CsZr2P2 (I4/mmm)

CsZr2P2 was derived from CsMn2P2 (I4/mmm) by replacing Mn by Zr.

How was it computed?
Structure relaxed by PBE in the program VASP. Relaxed separately: the machine-learned potential PET-OMat-S.

Computing times, on virtual CPUs of a shared server
Method | k-points | One run
PBE (VASP) | 9×9×9 | 2 min on 1 CPU
MS2 (VASP) | 9×9×9 | 8.4 min on 2 CPUs
PET-OMat-S | n/a | under 1 s on 1 CPU
One run is the wall time to compute the 5-atom cell from scratch, at fixed geometry with those k-points, plus any analysis of its bands, orbitals and charges, which differs between methods.

The density of states is a broadened average over interpolated bands, and can be 20% or more from the value at the Fermi level itself. The formation energy's elemental references include orthorhombic P.

What does the calculation predict?
Property | PBE | PET-OMat-S
Formation energy (eV/atom) | −0.828 | −0.834
Volume per atom (Å³) | 31.21 | 31.24
Bulk modulus (GPa) | n/a | 30
Density of states at E_F (states/eV per atom) | 0.51 | n/a

It has no band gap in PBE, and the states at the Fermi level are mainly Zr d.

What is known of its stability?
At 0 K, PET-OMat-S finds a vibration that is very soft or unstable.

Where are the atoms?
Tetragonal, I4/mmm (No. 139), with a = 4.540 Å, c = 15.142 Å
P 4e (0, 0, 0.3344)
Zr 4d (0, 1/2, 1/4)
Cs 2a (0, 0, 0)